Relaxed structures: Hf4SnS9Se

Hydrostatic pressure was applied to Hf4SnS9Se. The atoms and the lattice relaxed at each pressure.

Hf4SnS9Se (P3m1), at 2 GPa, relaxed in HSE06+D3 (VASP):
{"group": "P3m1", "cell": {"a": 3.604, "c": 28.818}, "sites": [["Hf", "1b", "1/3", "2/3", 0.2038], ["Hf", "1b", "1/3", "2/3", 0.4013], ["Hf", "1b", "1/3", "2/3", 0.7994], ["Hf", "1b", "1/3", "2/3", 0.9977], ["S", "1a", 0, 0, 0.3516], ["S", "1a", 0, 0, 0.5498], ["S", "1a", 0, 0, 0.7497], ["S", "1a", 0, 0, 0.9481], ["S", "1c", "2/3", "1/3", 0.0474], ["S", "1c", "2/3", "1/3", 0.2527], ["S", "1c", "2/3", "1/3", 0.4509], ["S", "1c", "2/3", "1/3", 0.6508], ["S", "1c", "2/3", "1/3", 0.849], ["Se", "1a", 0, 0, 0.1475], ["Sn", "1b", "1/3", "2/3", 0.6003]]}

Hf4SnS9Se (P3m1), at 2 GPa, relaxed in rev-vdW-DF2 (VASP):
{"group": "P3m1", "cell": {"a": 3.608, "c": 28.38}, "sites": [["Hf", "1b", "1/3", "2/3", 0.204], ["Hf", "1b", "1/3", "2/3", 0.401], ["Hf", "1b", "1/3", "2/3", 0.7997], ["Hf", "1b", "1/3", "2/3", 0.9975], ["S", "1a", 0, 0, 0.3501], ["S", "1a", 0, 0, 0.5475], ["S", "1a", 0, 0, 0.7486], ["S", "1a", 0, 0, 0.9466], ["S", "1c", "2/3", "1/3", 0.0486], ["S", "1c", "2/3", "1/3", 0.2541], ["S", "1c", "2/3", "1/3", 0.4521], ["S", "1c", "2/3", "1/3", 0.6532], ["S", "1c", "2/3", "1/3", 0.8507], ["Se", "1a", 0, 0, 0.146], ["Sn", "1b", "1/3", "2/3", 0.6004]]}

Hf4SnS9Se (P3m1), at 2 GPa, relaxed in r2SCAN+D3(BJ) (VASP):
{"group": "P3m1", "cell": {"a": 3.611, "c": 28.519}, "sites": [["Hf", "1b", "1/3", "2/3", 0.2039], ["Hf", "1b", "1/3", "2/3", 0.4011], ["Hf", "1b", "1/3", "2/3", 0.7995], ["Hf", "1b", "1/3", "2/3", 0.9975], ["S", "1a", 0, 0, 0.351], ["S", "1a", 0, 0, 0.5489], ["S", "1a", 0, 0, 0.7494], ["S", "1a", 0, 0, 0.9475], ["S", "1c", "2/3", "1/3", 0.0476], ["S", "1c", "2/3", "1/3", 0.2532], ["S", "1c", "2/3", "1/3", 0.4512], ["S", "1c", "2/3", "1/3", 0.6518], ["S", "1c", "2/3", "1/3", 0.8496], ["Se", "1a", 0, 0, 0.1471], ["Sn", "1b", "1/3", "2/3", 0.6004]]}

Hf4SnS9Se (P3m1), at 4 GPa, relaxed in HSE06+D3 (VASP):
{"group": "P3m1", "cell": {"a": 3.577, "c": 28.042}, "sites": [["Hf", "1b", "1/3", "2/3", 0.2039], ["Hf", "1b", "1/3", "2/3", 0.4015], ["Hf", "1b", "1/3", "2/3", 0.7992], ["Hf", "1b", "1/3", "2/3", 0.9975], ["S", "1a", 0, 0, 0.3503], ["S", "1a", 0, 0, 0.5484], ["S", "1a", 0, 0, 0.748], ["S", "1a", 0, 0, 0.9464], ["S", "1c", "2/3", "1/3", 0.0487], ["S", "1c", "2/3", "1/3", 0.2543], ["S", "1c", "2/3", "1/3", 0.4527], ["S", "1c", "2/3", "1/3", 0.6524], ["S", "1c", "2/3", "1/3", 0.8504], ["Se", "1a", 0, 0, 0.146], ["Sn", "1b", "1/3", "2/3", 0.6004]]}

Hf4SnS9Se (P3m1), at 4 GPa, relaxed in rev-vdW-DF2 (VASP):
{"group": "P3m1", "cell": {"a": 3.581, "c": 27.791}, "sites": [["Hf", "1b", "1/3", "2/3", 0.2041], ["Hf", "1b", "1/3", "2/3", 0.4013], ["Hf", "1b", "1/3", "2/3", 0.7994], ["Hf", "1b", "1/3", "2/3", 0.9974], ["S", "1a", 0, 0, 0.3491], ["S", "1a", 0, 0, 0.5464], ["S", "1a", 0, 0, 0.7472], ["S", "1a", 0, 0, 0.9452], ["S", "1c", "2/3", "1/3", 0.0497], ["S", "1c", "2/3", "1/3", 0.2555], ["S", "1c", "2/3", "1/3", 0.4536], ["S", "1c", "2/3", "1/3", 0.6543], ["S", "1c", "2/3", "1/3", 0.8517], ["Se", "1a", 0, 0, 0.1448], ["Sn", "1b", "1/3", "2/3", 0.6004]]}

Hf4SnS9Se (P3m1), at 4 GPa, relaxed in r2SCAN+D3(BJ) (VASP):
{"group": "P3m1", "cell": {"a": 3.585, "c": 27.899}, "sites": [["Hf", "1b", "1/3", "2/3", 0.204], ["Hf", "1b", "1/3", "2/3", 0.4014], ["Hf", "1b", "1/3", "2/3", 0.7993], ["Hf", "1b", "1/3", "2/3", 0.9974], ["S", "1a", 0, 0, 0.35], ["S", "1a", 0, 0, 0.5477], ["S", "1a", 0, 0, 0.748], ["S", "1a", 0, 0, 0.9461], ["S", "1c", "2/3", "1/3", 0.0488], ["S", "1c", "2/3", "1/3", 0.2546], ["S", "1c", "2/3", "1/3", 0.4527], ["S", "1c", "2/3", "1/3", 0.653], ["S", "1c", "2/3", "1/3", 0.8507], ["Se", "1a", 0, 0, 0.1459], ["Sn", "1b", "1/3", "2/3", 0.6004]]}

Hf4SnS9Se (P3m1), at 6 GPa, relaxed in HSE06+D3 (VASP):
{"group": "P3m1", "cell": {"a": 3.552, "c": 27.522}, "sites": [["Hf", "1b", "1/3", "2/3", 0.204], ["Hf", "1b", "1/3", "2/3", 0.4016], ["Hf", "1b", "1/3", "2/3", 0.7991], ["Hf", "1b", "1/3", "2/3", 0.9974], ["S", "1a", 0, 0, 0.3494], ["S", "1a", 0, 0, 0.5474], ["S", "1a", 0, 0, 0.7468], ["S", "1a", 0, 0, 0.9452], ["S", "1c", "2/3", "1/3", 0.0498], ["S", "1c", "2/3", "1/3", 0.2555], ["S", "1c", "2/3", "1/3", 0.4539], ["S", "1c", "2/3", "1/3", 0.6534], ["S", "1c", "2/3", "1/3", 0.8513], ["Se", "1a", 0, 0, 0.1449], ["Sn", "1b", "1/3", "2/3", 0.6004]]}

Hf4SnS9Se (P3m1), at 6 GPa, relaxed in rev-vdW-DF2 (VASP):
{"group": "P3m1", "cell": {"a": 3.555, "c": 27.374}, "sites": [["Hf", "1b", "1/3", "2/3", 0.2042], ["Hf", "1b", "1/3", "2/3", 0.4015], ["Hf", "1b", "1/3", "2/3", 0.7993], ["Hf", "1b", "1/3", "2/3", 0.9973], ["S", "1a", 0, 0, 0.3483], ["S", "1a", 0, 0, 0.5456], ["S", "1a", 0, 0, 0.746], ["S", "1a", 0, 0, 0.9441], ["S", "1c", "2/3", "1/3", 0.0506], ["S", "1c", "2/3", "1/3", 0.2565], ["S", "1c", "2/3", "1/3", 0.4547], ["S", "1c", "2/3", "1/3", 0.6552], ["S", "1c", "2/3", "1/3", 0.8524], ["Se", "1a", 0, 0, 0.1439], ["Sn", "1b", "1/3", "2/3", 0.6004]]}

Hf4SnS9Se (P3m1), at 6 GPa, relaxed in r2SCAN+D3(BJ) (VASP):
{"group": "P3m1", "cell": {"a": 3.562, "c": 27.455}, "sites": [["Hf", "1b", "1/3", "2/3", 0.2041], ["Hf", "1b", "1/3", "2/3", 0.4015], ["Hf", "1b", "1/3", "2/3", 0.7992], ["Hf", "1b", "1/3", "2/3", 0.9974], ["S", "1a", 0, 0, 0.3493], ["S", "1a", 0, 0, 0.5469], ["S", "1a", 0, 0, 0.7469], ["S", "1a", 0, 0, 0.9451], ["S", "1c", "2/3", "1/3", 0.0497], ["S", "1c", "2/3", "1/3", 0.2556], ["S", "1c", "2/3", "1/3", 0.4538], ["S", "1c", "2/3", "1/3", 0.6538], ["S", "1c", "2/3", "1/3", 0.8514], ["Se", "1a", 0, 0, 0.145], ["Sn", "1b", "1/3", "2/3", 0.6003]]}

Hf4SnS9Se (P3m1), at 8 GPa, relaxed in HSE06+D3 (VASP):
{"group": "P3m1", "cell": {"a": 3.53, "c": 27.135}, "sites": [["Hf", "1b", "1/3", "2/3", 0.204], ["Hf", "1b", "1/3", "2/3", 0.4017], ["Hf", "1b", "1/3", "2/3", 0.799], ["Hf", "1b", "1/3", "2/3", 0.9974], ["S", "1a", 0, 0, 0.3486], ["S", "1a", 0, 0, 0.5466], ["S", "1a", 0, 0, 0.7458], ["S", "1a", 0, 0, 0.9443], ["S", "1c", "2/3", "1/3", 0.0505], ["S", "1c", "2/3", "1/3", 0.2564], ["S", "1c", "2/3", "1/3", 0.4549], ["S", "1c", "2/3", "1/3", 0.6542], ["S", "1c", "2/3", "1/3", 0.8521], ["Se", "1a", 0, 0, 0.1441], ["Sn", "1b", "1/3", "2/3", 0.6004]]}

Hf4SnS9Se (P3m1), at 8 GPa, relaxed in rev-vdW-DF2 (VASP):
{"group": "P3m1", "cell": {"a": 3.532, "c": 27.051}, "sites": [["Hf", "1b", "1/3", "2/3", 0.2042], ["Hf", "1b", "1/3", "2/3", 0.4016], ["Hf", "1b", "1/3", "2/3", 0.7992], ["Hf", "1b", "1/3", "2/3", 0.9973], ["S", "1a", 0, 0, 0.3476], ["S", "1a", 0, 0, 0.5449], ["S", "1a", 0, 0, 0.7451], ["S", "1a", 0, 0, 0.9433], ["S", "1c", "2/3", "1/3", 0.0513], ["S", "1c", "2/3", "1/3", 0.2574], ["S", "1c", "2/3", "1/3", 0.4556], ["S", "1c", "2/3", "1/3", 0.6558], ["S", "1c", "2/3", "1/3", 0.8531], ["Se", "1a", 0, 0, 0.1432], ["Sn", "1b", "1/3", "2/3", 0.6003]]}

Hf4SnS9Se (P3m1), at 8 GPa, relaxed in r2SCAN+D3(BJ) (VASP):
{"group": "P3m1", "cell": {"a": 3.54, "c": 27.108}, "sites": [["Hf", "1b", "1/3", "2/3", 0.2041], ["Hf", "1b", "1/3", "2/3", 0.4016], ["Hf", "1b", "1/3", "2/3", 0.7991], ["Hf", "1b", "1/3", "2/3", 0.9973], ["S", "1a", 0, 0, 0.3486], ["S", "1a", 0, 0, 0.5462], ["S", "1a", 0, 0, 0.746], ["S", "1a", 0, 0, 0.9443], ["S", "1c", "2/3", "1/3", 0.0504], ["S", "1c", "2/3", "1/3", 0.2564], ["S", "1c", "2/3", "1/3", 0.4547], ["S", "1c", "2/3", "1/3", 0.6545], ["S", "1c", "2/3", "1/3", 0.8521], ["Se", "1a", 0, 0, 0.1442], ["Sn", "1b", "1/3", "2/3", 0.6004]]}
